Relaxed structures: LaGa2

Films of LaGa2 with (11-20) faces were cut to different thicknesses. Each has the bulk's composition, and bare surfaces. The in-plane lattice was held at the bulk's, and all atoms relaxed.

The (11-20) surface of LaGa2 (P6/mmm), 10.7 Å film, relaxed in PBEsol (GPAW):
15
Lattice="4.3676 0 0 0 7.4403 0 0 0 21.5464" pbc="T T F"
Ga 2.184 1.267 6.392
Ga 2.184 6.173 6.392
La 0 3.72 6.481
La 0 0 8.645
Ga 2.184 2.473 8.615
Ga 2.184 4.967 8.615
Ga 2.184 1.233 10.773
La 0 3.72 10.773
Ga 2.184 6.207 10.773
La 0 0 12.901
Ga 2.184 2.473 12.932
Ga 2.184 4.967 12.932
La 0 3.72 15.065
Ga 2.184 1.267 15.154
Ga 2.184 6.173 15.154

The (11-20) surface of LaGa2 (P6/mmm), 10.7 Å film, relaxed in PBE (SIESTA):
15
Lattice="4.4516 0 0 0 7.5327 0 0 0 21.5464" pbc="T T F"
Ga 2.226 1.291 6.287
Ga 2.226 6.241 6.287
La 0 3.766 6.441
La 0 0 8.621
Ga 2.226 2.495 8.573
Ga 2.226 5.038 8.573
Ga 2.226 1.251 10.773
La 0 3.766 10.773
Ga 2.226 6.282 10.773
La 0 0 12.926
Ga 2.226 2.495 12.973
Ga 2.226 5.038 12.973
La 0 3.766 15.106
Ga 2.226 1.291 15.26
Ga 2.226 6.241 15.26
